Orthorhombic TiWRu2Co2 from first principles

TiWRu2Co2 was modelled from TiRuCo (Imma; itself made from NbCo2 by substitution) by making a 1 + 1 superlattice of Ti and W (001) planes.

Structure relaxed by LDA in the program VASP. Relaxed separately: the machine-learned potential SevenNet-l3i5.

Computing times, on virtual CPUs of a shared server
Method | k-points | One run
LDA (VASP) | 10×10×10 | not given
r2SCAN (Quantum ESPRESSO) | 10×10×10 | 6.3 min on 16 CPUs
SevenNet-l3i5 | n/a | under 1 s on 1 CPU
One run is the wall time to compute the 6-atom cell from scratch, at fixed geometry with those k-points, plus any analysis of its bands, orbitals and charges, which differs between methods.

A machine-learned potential finds that this structure, once disturbed, distorts and gains at least 51 meV per atom. The density of states is a broadened average over interpolated bands, and can be 20% or more from the value at the Fermi level itself. The properties listed below are for a state with no moment on Co.

The crystal is orthorhombic (Imm2). Its primitive cell in fractional coordinates:
a, b, c = 4.664, 4.787, 4.787 Å; α, β, γ = 90.1°, 119.15°, 60.85°
W 0.75 0.8769 0.8769
Ti 0.25 0.1352 0.1352
Co 0.0016 0.495 0.495
Co 0.4984 0.495 0.495
Ru 0.0004 0.9986 0.4994
Ru 0.4996 0.4994 0.9986

Property | LDA | SevenNet-l3i5
Formation energy (eV/atom) | −0.060 | −0.155
Volume per atom (Å³) | 12.92 | 13.64
Density of states within 0.4 eV of E_F (states/eV per atom) | 1.35 | n/a

It has no band gap in LDA, and the states at the Fermi level are mainly Co d and Ru d.

At 0 K, SevenNet-l3i5 finds it unstable, with imaginary vibration at the zone centre (down to 69i cm⁻¹).